Relaxed structures: PdNiSi2

One point defect at a time was put into PdNiSi2: Ni vacancy; Si-on-Pd antisite; N interstitial. The perfect cell has 32 atoms. Its lattice was held, and the atoms relaxed.

A neutral Ni vacancy in PdNiSi2 (Pmn21), 32-atom cell, relaxed in PBEsol:
31
Lattice="0 5.3632 5.8254 0 -5.3632 5.8254 6.7822 -5.3632 0" pbc="T T T"
Si 3.417 -3.053 0.457
Ni 1.722 -1.382 1.103
Pd 5.154 -4.081 1.841
Si 0 -0.488 2.392
Si 1.706 -2.326 3.343
Si 5.077 -2.311 3.391
Ni 3.494 -3.991 4.044
Pd 0 -1.293 4.719
Pd 3.436 -6.634 4.759
Pd 3.346 -1.271 4.759
Pd 0 4.096 4.75
Si 1.739 -4.917 5.321
Si 5.208 -4.891 5.316
Si 5.043 0.446 5.321
Si 1.574 0.473 5.316
Si 0 2.291 6.222
Si 0 -3.051 6.258
Si 3.365 -3.053 6.282
Ni 5.06 -1.382 6.928
Ni 5.106 -6.731 6.959
Ni 1.676 -1.368 6.959
Pd 1.628 -4.081 7.666
Pd 5.066 -4.094 7.681
Pd 1.716 1.269 7.681
Si 3.377 -5.793 8.251
Si 0 -0.433 8.279
Si 3.405 -0.43 8.251
Si 1.705 -2.311 9.217
Si 5.076 -2.326 9.168
Ni 3.288 -3.991 9.869
Ni 0 1.373 9.874

A neutral Si-on-Pd antisite in PdNiSi2 (Pmn21), 32-atom cell, relaxed in PBEsol:
32
Lattice="0 5.3632 5.8254 0 -5.3632 5.8254 6.7822 -5.3632 0" pbc="T T T"
Si 3.404 -3.042 0.427
Ni 1.696 -1.253 1.166
Pd 5.073 -4.086 1.829
Si 6.686 -5.862 2.452
Si 1.696 -2.299 3.342
Si 5.102 -2.341 3.38
Ni 3.396 -3.981 4.029
Ni 0.054 1.36 3.972
Pd 3.384 -6.625 4.758
Pd 0.016 -1.288 4.765
Pd 3.375 -1.288 4.765
Pd 0.007 4.101 4.758
Si 1.696 -4.874 5.323
Si 5.11 -4.905 5.329
Si 5.063 0.458 5.329
Si 1.696 0.455 5.354
Si 0.037 -3.088 6.282
Si 3.354 -3.088 6.282
Si 6.77 -3.042 6.253
Ni 5.125 -6.743 6.941
Ni 5.049 -1.38 6.941
Ni 1.696 -1.343 6.949
Pd 1.696 1.311 7.646
Si 1.696 -4.219 7.717
Pd 5.1 -4.086 7.654
Si 3.487 -5.862 8.277
Si 0.013 -0.421 8.254
Si 3.378 -0.421 8.254
Si 1.696 -2.267 9.128
Si 5.071 -2.341 9.206
Ni 3.337 -4.004 9.797
Ni 6.777 -3.981 9.854

A neutral N interstitial in PdNiSi2 (Pmn21), 32-atom cell, relaxed in PBEsol:
33
Lattice="0 5.3632 5.8254 0 -5.3632 5.8254 6.7822 -5.3632 0" pbc="T T T"
Si 3.18 -2.969 0.575
Ni 1.691 -1.146 1.127
Pd 4.891 -4.061 1.85
Si 6.723 -5.727 2.407
Si 1.699 -2.28 3.196
Si 5.013 -2.266 3.391
Ni 6.588 -3.976 3.941
Ni 3.594 -3.971 4.219
Pd 3.42 -6.664 4.806
Pd 0.114 -1.283 4.78
Pd 3.28 -1.272 4.776
Pd 6.758 -1.285 4.801
Si 1.69 0.494 4.875
Si 1.709 -4.841 5.26
Si 4.995 0.415 5.438
Si 5.185 -4.961 5.451
Si 6.721 -8.428 6.342
Si 3.441 -3.045 6.346
N 1.674 1.471 6.302
Si 0.153 2.366 6.344
Ni 5.102 -1.392 6.944
Ni 5.108 -6.749 6.953
Ni 1.686 -1.54 7.114
Pd 1.69 -4.058 7.679
Pd 5.251 -4.057 7.683
Si 3.447 -5.729 8.223
Si 6.697 -5.927 8.309
Si 3.5 -0.62 8.292
Pd 1.743 0.869 8.347
Si 5.167 -2.282 9.231
Si 1.691 -2.38 9.29
Ni 3.561 -3.98 9.764
Ni 6.615 -3.98 10.018
